Mg6LaCu2 (P4/mmm)

The starting structure is a calculated one from the Alexandria database (agm005821467).

We optimised the atoms and lattice with plane-wave r2SCAN in our DFT code, keeping the symmetry. We then ran the hybrid HSE06 (our DFT code) on the result. For comparison we relaxed it with PBEsol (our DFT code) and the machine-learned potential SevenNet-l3i5.

Computing times, on virtual CPUs of a shared AMD EPYC server
Method | k-points | One run
r2SCAN (our DFT code) | 7×7×3 | 36 s on 1 CPU
r2SCAN (VASP) | 7×7×3 | not given
PBEsol (our DFT code) | 7×7×3 | 18 s on 1 CPU
rMS-RPBEl (VASP) | 7×7×3 | not given
r2SCAN+rVV10 (our DFT code) | 7×7×3 | 22 s on 1 CPU
HSE06 (our DFT code) | 7×7×3 | 62 s on 4 CPUs
SevenNet-l3i5 | n/a | under 1 s on 1 CPU
One run is the wall time to compute the 9-atom cell from scratch, at fixed geometry with those k-points, plus any analysis of its bands, orbitals and charges, which differs between methods.

HSE06 tends to make a metal's bands too wide and its moments too large, so a GGA is often nearer to measurement. The density of states is a broadened average over interpolated bands, and can be 20% or more from the value at the Fermi level itself. The k-mesh alone can make changes of about 3% in the density of states, so its trend here is hardly resolved. A review of the runs doubts the density of states, as the k-mesh, or the interpolation on it, may be too coarse.

The crystal is tetragonal (P4/mmm). Its primitive cell in fractional coordinates:
a, b, c = 4.341, 4.341, 10.404 Å; α, β, γ = 90°, 90°, 90°
Mg 0 0 0.5
Mg 0.5 0.5 0.5
Mg 0 0.5 0.2743
Mg 0 0.5 0.7257
Mg 0.5 0 0.2743
Mg 0.5 0 0.7257
Cu 0.5 0.5 0.117
Cu 0.5 0.5 0.883
La 0 0 0

Method | Formation energy (eV/atom) | Bulk modulus (GPa) | Density of states within 0.4 eV of E_F (states/eV per atom) | Shear modulus (GPa)
r2SCAN | −0.077 | n/a | 0.53 | n/a
PBEsol | −0.062 | 48 | 0.57 | 19
SevenNet-l3i5 | −0.101 | 46 | n/a | 14
HSE06 | n/a | n/a | 0.46 | n/a

At 0 K, PBEsol finds no imaginary vibration at the zone centre.